Relaxed structures: U2BiN2

Biaxial strain was applied to U2BiN2 in the (001) plane. Positive strain is tensile. The atoms and the rest of the lattice relaxed, so that the only stress is the imposed one.

U2BiN2 (I4/mmm), +0.8% biaxial strain in the (001) plane, spin-polarized, relaxed in PBEsol:
{"group": "I4/mmm", "cell": {"a": 3.884, "c": 12.222}, "sites": [["Bi", "2a", 0, 0, 0], ["N", "4d", 0, 0.5, 0.25], ["U", "4e", 0, 0, 0.3409]]}

U2BiN2 (I4/mmm), +0.8% biaxial strain in the (001) plane, spin-polarized, relaxed in r2SCAN:
{"group": "I4/mmm", "cell": {"a": 3.933, "c": 12.641}, "sites": [["Bi", "2a", 0, 0, 0], ["N", "4d", 0, 0.5, 0.25], ["U", "4e", 0, 0, 0.3392]]}

U2BiN2 (I4/mmm), +1.6% biaxial strain in the (001) plane, spin-polarized, relaxed in PBEsol:
{"group": "I4/mmm", "cell": {"a": 3.915, "c": 12.124}, "sites": [["Bi", "2a", 0, 0, 0], ["N", "4d", 0, 0.5, 0.25], ["U", "4e", 0, 0, 0.3404]]}

U2BiN2 (I4/mmm), +1.6% biaxial strain in the (001) plane, spin-polarized, relaxed in r2SCAN:
{"group": "I4/mmm", "cell": {"a": 3.964, "c": 12.545}, "sites": [["Bi", "2a", 0, 0, 0], ["N", "4d", 0, 0.5, 0.25], ["U", "4e", 0, 0, 0.3388]]}

U2BiN2 (I4/mmm), +2.4% biaxial strain in the (001) plane, spin-polarized, relaxed in PBEsol:
{"group": "I4/mmm", "cell": {"a": 3.945, "c": 12.027}, "sites": [["Bi", "2a", 0, 0, 0], ["N", "4d", 0, 0.5, 0.25], ["U", "4e", 0, 0, 0.3399]]}

U2BiN2 (I4/mmm), +2.4% biaxial strain in the (001) plane, other dimensions held, spin-polarized, relaxed in PBEsol:
{"group": "I4/mmm", "cell": {"a": 3.945, "c": 12.32}, "sites": [["Bi", "2a", 0, 0, 0], ["N", "4d", 0, 0.5, 0.25], ["U", "4e", 0, 0, 0.3386]]}
